La3NiO6 (Cmc21)

The starting structure is that of La3FeO6 (Cmc21), with Fe replaced by Ni.

VASP relaxed the atoms and the lattice in PBE+U, with PBE PAW potentials (O, Ni_pv, La), a 520 eV cutoff, Gaussian smearing of 0.05 eV, U = 6.2 eV on Ni d and 3×3×4 k-points along the computed cell's own vectors. r2SCAN was run once at that geometry, with no U, from the same starting spins. The spins are collinear and spin–orbit coupling is left out, so no moment has an orbital part. An atom's moment is the part within a sphere round it, so the atoms' moments needn't add up to the cell's. In a test, such moments on V to Ni lay typically 0.2 to 0.4 μB from measured ordered moments. In a test, a search of spin orders like the one below ended with antiparallel spins for three in four known antiferromagnets, and with parallel ones for seven in eight ferromagnets.

Computing times, on virtual CPUs of a shared server
Method | k-points | Work | Runs | Total CPU time
PBE+U (VASP) | 3×3×4 | 1 cell of 20 atoms, relaxed | 6 | 3.3 h
r2SCAN (VASP) | 3×3×4 | 1 cell of 20 atoms, fixed geometry | 1 | 2.5 h
A total includes any relaxation, mostly from another method's geometry, and further runs for band edges, spin states, other properties or references, whose cells and meshes can differ.

The PBE+U formation energy is against the pure elements, each relaxed by the same method but with no U on Ni. It includes the fitted corrections of Wang et al. (2021) that the Materials Project uses: −0.687 eV for each O and −2.541 eV for each Ni. In a test on known compounds, such values lay typically 0.05 eV per atom from measured enthalpies, and over 0.18 in one case of ten. It doesn't show whether the crystal is stable against other compounds.

The crystal is orthorhombic, Cmc21 (No. 36), with a = 9.434 Å, b = 11.864 Å, c = 5.688 Å. These and the sites are of the conventional cell, and the computed one has 20 atoms.

Element | Site | Position | Spin moment in PBE+U (μB) | Spin moment in r2SCAN (μB)
O | 8b | 0.1591, 0.0113, 0.3026 | 0.00 | 0.00
O | 8b | 0.3487, 0.2602, 0.3336 | 0.17 | 0.21
O | 4a | 0, 0.5474, 0.3671 | 0.24 | 0.28
O | 4a | 0, 0.2875, 0.3233 | 0.16 | 0.20
Ni | 4a | 0, 0.6917, 0.4984 | 2.03 | 1.88
La | 8b | 0.3049, 0.1083, 0.0373 | 0.01 | 0.01
La | 4a | 0, 0.1051, 0.5744 | 0.01 | 0.00

Property | Method and value
Net spin moment of the 20-atom cell | PBE+U gives 6.00 μB, r2SCAN gives 6.00 μB
Formation energy | PBE+U gives −3.149 eV/atom
Volume | PBE+U gives 15.92 Å³ per atom

In PBE+U the state given has parallel spins, and a gap at the computed k-points. Its spins started with sizes of 3 μB on Ni. The crystal was first relaxed from a start with parallel spins, and one other pattern of signs was then tried at that geometry. The first state is the one given. The other had antiparallel spins that cancel, and lay 5 meV per atom of Ni above it. So small a difference leaves the true order open. The relaxation kept the symmetry of the atoms and their starting spins. Any distortions of under 0.02 Å were then averaged out.